Relaxed structures: KGeCl3

One point defect at a time was put into KGeCl3: Cl vacancy (2-fold site); Cl vacancy (4-fold site); Ge interstitial. The perfect cell has 30 atoms. Its lattice was held, and the atoms relaxed.

KGeCl3 (P-1), relaxed in HSE06:
{"group": "P-1", "cell": {"a": 5.718, "b": 7.048, "c": 8.114, "alpha": 90.0, "beta": 108.01, "gamma": 90.0}, "sites": [["Cl", "2i", 0.1559, 0.25, 0.1064], ["Cl", "2i", 0.3224, 0.9933, 0.6723], ["Cl", "2i", 0.3224, 0.5068, 0.6724], ["Ge", "2i", 0.43, 0.75, 0.876], ["K", "2i", 0.1679, 0.75, 0.3063]]}

KGeCl3 (started in P-1), relaxed in PBEsol:
{"group": "P2_1/m", "cell": {"a": 5.544, "b": 6.914, "c": 7.734, "beta": 106.84}, "sites": [["Cl", "2e", 0.1464, 0.25, 0.1071], ["Cl", "4f", 0.3182, 0.5015, 0.678], ["Ge", "2e", 0.4304, 0.75, 0.8906], ["K", "2e", 0.1744, 0.75, 0.3076]]}

KGeCl3 (started in P-1), relaxed in r2SCAN:
{"group": "P2_1/m", "cell": {"a": 5.679, "b": 6.894, "c": 7.734, "beta": 105.96}, "sites": [["Cl", "2e", 0.1672, 0.75, 0.1181], ["Cl", "4f", 0.3112, 0.0023, 0.6711], ["Ge", "2e", 0.4214, 0.25, 0.8811], ["K", "2e", 0.1741, 0.25, 0.2977]]}

A neutral Cl vacancy (2-fold site) in KGeCl3 (P-1), 30-atom cell, spin-polarized, relaxed in HSE06:
29
Lattice="5.7173 7.0482 0.0594 2.5887 -7.0482 -7.6897 -3.1287 7.0482 -7.7491" pbc="T T T"
Cl 2.294 3.63 -13.256
K -0.356 1.656 -12.865
Cl 2.572 7.028 -12.788
Cl 5.369 0.098 -10.256
Cl 5.065 3.483 -10.346
Cl -0.139 3.491 -10.184
K 2.352 -1.939 -10.034
K 2.427 5.508 -10.018
Cl -0.261 0.039 -9.949
Ge 5.239 1.823 -8.723
Ge -0.423 8.651 -8.655
Cl 1.816 -4.99 -8.474
Ge 0.13 1.863 -8.504
Cl 1.895 8.512 -8.542
Cl 3.175 -1.201 -6.983
Cl 3.184 4.764 -6.912
Ge 5.489 -1.511 -6.825
Cl 3.185 12.335 -6.818
Ge 5.507 5.06 -6.724
Ge -0.203 5.267 -6.708
K 2.741 8.907 -5.458
K 2.799 1.806 -5.326
Cl 5.417 6.905 -5.329
Cl -0.111 3.543 -5.135
Cl -0.091 6.968 -5.116
Cl 5.714 3.518 -4.979
Cl 2.531 0.057 -2.655
Cl 2.701 3.476 -2.299
K 5.614 5.217 -2.309

A neutral Cl vacancy (2-fold site) in KGeCl3 (P-1), 30-atom cell, spin-polarized, relaxed in PBEsol:
29
Lattice="5.5425 6.9141 0.1295 2.4127 -6.9141 -7.3478 -3.1299 6.9141 -7.4772" pbc="T T T"
Cl 2.109 3.49 -12.788
K -0.498 1.602 -12.331
Cl 2.33 6.915 -12.289
Cl 5.051 0.06 -9.764
Cl 4.78 3.439 -9.842
Cl -0.346 3.442 -9.688
K 2.151 -1.932 -9.621
K 2.175 5.383 -9.614
Cl -0.413 -0.028 -9.436
Ge 4.96 1.781 -8.212
Cl 1.797 8.313 -8.171
Ge -0.532 8.415 -8.182
Cl 1.727 -4.93 -8.087
Ge -0.085 1.811 -7.985
Cl 2.935 -1.205 -6.688
Ge 5.266 -1.491 -6.616
Cl 2.948 4.689 -6.62
Ge 5.295 4.933 -6.517
Ge -0.239 5.298 -6.537
Cl 2.958 12.22 -6.49
Cl 5.257 6.82 -5.15
K 2.628 8.747 -5.213
K 2.659 1.766 -5.131
Cl -0.13 3.494 -5.037
Cl -0.094 6.905 -4.85
Cl 5.484 3.426 -4.727
Cl 2.399 0.042 -2.538
K 5.394 5.13 -2.146
Cl 2.557 3.449 -2.009

A neutral Cl vacancy (2-fold site) in KGeCl3 (P-1), 30-atom cell, spin-polarized, relaxed in r2SCAN:
29
Lattice="5.676 6.8942 0.1961 2.3826 -6.8942 -7.3575 -3.2933 6.8942 -7.5536" pbc="T T T"
K -0.626 1.624 -12.554
Cl 2.109 3.51 -12.594
Cl 2.247 6.917 -12.31
Cl -0.545 3.444 -9.885
Cl 4.92 0.037 -9.785
Cl 4.771 3.424 -9.832
Cl -0.592 0.013 -9.688
K 2.054 -1.871 -9.586
K 2.113 5.344 -9.603
Ge -0.12 1.816 -8.256
Ge -0.648 8.506 -8.315
Cl 1.677 8.452 -8.294
Ge 4.919 1.749 -8.236
Cl 7.241 1.86 -8.026
Ge 5.35 -1.553 -6.456
Cl 3.017 -1.381 -6.541
Cl 3.017 4.854 -6.492
Ge -0.313 5.157 -6.532
Ge 5.359 5.019 -6.384
Cl 3.025 12.089 -6.41
K 2.668 8.672 -5.257
Cl -0.282 -0.071 -5.125
K 2.663 1.767 -5.089
Cl -0.186 3.445 -4.958
Cl -0.143 6.858 -4.958
Cl 5.554 3.431 -4.698
Cl 2.45 0.015 -2.447
Cl 2.539 3.433 -2.212
K 5.434 5.129 -2.028

A neutral Cl vacancy (4-fold site) in KGeCl3 (P-1), 30-atom cell, spin-polarized, relaxed in HSE06:
29
Lattice="5.7173 7.0482 0.0594 2.5887 -7.0482 -7.6897 -3.1287 7.0482 -7.7491" pbc="T T T"
K -0.258 1.714 -13.199
Cl 2.372 3.623 -13.041
Cl 2.282 -0.121 -12.805
Cl 2.742 7.003 -12.611
Cl -0.575 3.317 -10.393
Cl 5.377 0.151 -10.159
Cl 5.196 3.615 -10.248
K 2.641 -1.78 -10.101
K 2.197 5.066 -10.031
Cl 2.001 -4.978 -8.569
Ge 5.395 1.934 -8.643
Cl 2.001 8.446 -8.555
Ge -0.295 8.649 -8.643
Cl 1.923 1.99 -8.478
Ge -0.347 2.398 -8.265
Cl 3.186 5.227 -6.88
Cl 3.162 11.912 -6.947
Cl 3.307 -1.258 -6.829
Ge -0.236 4.849 -6.835
Ge 5.501 5.367 -6.803
Ge 5.613 -1.536 -6.65
K 2.851 1.759 -5.293
Cl 5.717 3.599 -5.29
K 2.468 8.637 -5.33
Cl 5.542 7.015 -5.185
Cl -0.057 3.452 -5.006
Cl 2.596 -0.034 -2.547
Cl 2.85 3.418 -2.391
K 5.57 5.231 -2.445

A neutral Cl vacancy (4-fold site) in KGeCl3 (P-1), 30-atom cell, spin-polarized, relaxed in PBEsol:
29
Lattice="5.5425 6.9141 0.1295 2.4127 -6.9141 -7.3478 -3.1299 6.9141 -7.4772" pbc="T T T"
K -0.426 1.687 -12.723
Cl 2.203 3.54 -12.607
Cl 2.46 6.92 -12.056
Cl -0.698 3.191 -10.02
Cl 4.95 0.053 -9.792
Cl -0.585 6.797 -9.771
K 2.322 -1.666 -9.617
K 2.015 4.895 -9.615
Cl 4.96 3.515 -9.455
Cl 1.914 -5.31 -8.239
Cl 1.935 8.46 -8.214
Ge 5.123 1.625 -8.061
Cl 1.849 1.952 -8.088
Ge -0.383 8.49 -8.147
Ge -0.457 2.261 -7.891
Ge -0.295 4.779 -6.61
Cl 2.907 5.344 -6.578
Ge 5.227 5.48 -6.649
Cl 2.914 11.754 -6.59
Cl 3.02 -1.267 -6.506
Ge 5.354 -1.423 -6.426
Cl 5.489 3.546 -5.321
K 2.469 8.582 -5.096
Cl -0.172 0.038 -4.985
K 2.69 1.7 -4.955
Cl -0.297 6.844 -5.031
Cl -0.136 3.413 -4.741
K 5.335 5.105 -2.276
Cl 2.611 3.399 -2.175

A neutral Cl vacancy (4-fold site) in KGeCl3 (P-1), 30-atom cell, spin-polarized, relaxed in r2SCAN:
29
Lattice="5.676 6.8942 0.1961 2.3826 -6.8942 -7.3575 -3.2933 6.8942 -7.5536" pbc="T T T"
K -0.561 1.665 -12.833
Cl 2.107 3.498 -12.544
Cl 2.4 6.888 -12.132
Cl -0.843 3.197 -10.068
Cl 4.869 3.586 -9.768
Cl 4.995 0.126 -9.7
K 2.268 -1.654 -9.573
K 1.904 4.964 -9.595
Cl 1.746 -4.923 -8.333
Cl 1.758 8.291 -8.283
Ge -0.55 8.444 -8.295
Cl 1.71 1.823 -8.237
Ge 5.089 1.89 -8.179
Ge -0.563 2.238 -7.974
Ge -0.348 4.745 -6.606
Cl 3.02 5.102 -6.486
Ge 5.344 5.283 -6.472
Cl 2.998 11.702 -6.511
Cl 3.102 -1.311 -6.426
Ge 5.425 -1.511 -6.35
K 2.733 1.774 -5.07
K 2.436 8.508 -5.131
Cl -0.256 0.02 -5.045
Cl 5.614 3.522 -4.965
Cl -0.352 6.805 -4.986
Cl -0.135 3.397 -4.752
Cl 2.492 -0.071 -2.405
Cl 2.691 3.392 -2.203
K 5.427 5.116 -2.14

A neutral Ge interstitial in KGeCl3 (P-1), 30-atom cell, relaxed in HSE06:
31
Lattice="5.7173 7.0482 0.0594 2.5887 -7.0482 -7.6897 -3.1287 7.0482 -7.7491" pbc="T T T"
K -0.314 1.613 -13.015
Cl 2.155 3.473 -12.897
Cl 2.651 6.917 -12.777
Cl -0.561 3.46 -10.334
Cl 4.836 3.655 -10.32
K 2.167 -2.224 -10.098
K 2.161 5.315 -10.13
Cl -0.017 0.17 -9.998
Ge 3.822 1.624 -9.817
Ge -0.42 8.89 -8.652
Cl 1.923 8.926 -8.722
Ge -0.39 1.944 -8.592
Cl 1.795 -4.856 -8.302
Ge 5.697 0.752 -8.309
Cl 1.921 2.528 -8.148
Cl 3.388 -1.214 -7.277
Cl 3.274 5.757 -7.023
Cl 3.192 12.294 -6.966
Ge 5.682 -1.616 -6.852
Ge 5.525 5.193 -6.909
Ge -0.2 5.15 -6.756
K 2.456 9.082 -5.566
Cl 0.244 -0.234 -5.372
Cl 5.334 3.462 -5.328
K 2.811 1.537 -5.213
Cl -0.277 3.398 -5.214
Cl -0.104 6.81 -5.157
Cl 3.351 7.156 -2.902
Cl 2.516 3.49 -2.533
K 5.563 4.988 -2.518
Cl 2.535 0.047 -2.391

A neutral Ge interstitial in KGeCl3 (P-1), 30-atom cell, relaxed in PBEsol:
31
Lattice="5.5425 6.9141 0.1295 2.4127 -6.9141 -7.3478 -3.1299 6.9141 -7.4772" pbc="T T T"
K -0.513 1.631 -12.506
Cl 1.981 3.367 -12.277
Cl 2.443 6.769 -12.26
Cl -0.691 3.434 -9.893
Cl 4.569 3.594 -9.804
K 2.005 -2.091 -9.7
K 1.968 5.263 -9.639
Cl -0.251 0.133 -9.524
Ge 3.474 1.581 -9.356
Cl 1.82 8.681 -8.358
Ge -0.544 8.761 -8.183
Cl 1.746 -4.826 -8.077
Ge -0.608 1.932 -8.127
Ge 5.412 0.672 -7.926
Cl 1.734 2.513 -7.714
Cl 3.162 -1.198 -6.963
Ge 5.286 5.086 -6.68
Ge 5.477 -1.685 -6.576
Ge -0.235 5.068 -6.582
Cl 3.002 5.569 -6.638
Cl 2.948 11.962 -6.638
Cl 0.146 -0.097 -5.31
K 2.405 8.904 -5.298
Cl -0.227 3.351 -4.994
Cl 5.251 3.385 -5.039
Cl -0.183 6.78 -5.028
K 2.742 1.511 -4.923
Cl 3.097 6.937 -2.875
Cl 2.445 3.476 -2.365
K 5.342 4.953 -2.333
Cl 2.344 0.025 -2.171

A neutral Ge interstitial in KGeCl3 (P-1), 30-atom cell, relaxed in r2SCAN:
31
Lattice="5.676 6.8942 0.1961 2.3826 -6.8942 -7.3575 -3.2933 6.8942 -7.5536" pbc="T T T"
K -0.64 1.62 -12.639
Cl 1.897 3.358 -12.263
Cl 2.337 6.763 -12.28
Cl -0.849 3.438 -9.963
Cl 4.561 3.61 -9.852
K 1.933 -2.058 -9.673
Cl -0.375 0.145 -9.687
K 1.889 5.267 -9.615
Ge 3.511 1.593 -9.414
Cl 1.674 8.646 -8.447
Ge -0.708 1.902 -8.254
Ge -0.683 8.719 -8.311
Cl 1.6 -4.829 -8.126
Ge 5.408 0.677 -7.94
Cl 1.623 2.462 -7.806
Cl 3.176 -1.366 -6.815
Ge -0.319 5.076 -6.564
Ge 5.369 5.066 -6.578
Cl 3.086 5.54 -6.57
Cl 3.01 12.041 -6.554
Ge 5.502 -1.671 -6.502
K 2.389 8.89 -5.361
Cl 0.141 -0.141 -5.263
K 2.739 1.538 -4.992
Cl -0.338 3.347 -5.002
Cl 5.317 3.367 -4.96
Cl -0.189 6.755 -5.001
Cl 3.193 6.938 -2.87
Cl 2.448 3.47 -2.387
Cl 2.36 0.041 -2.238
K 5.428 4.932 -2.202
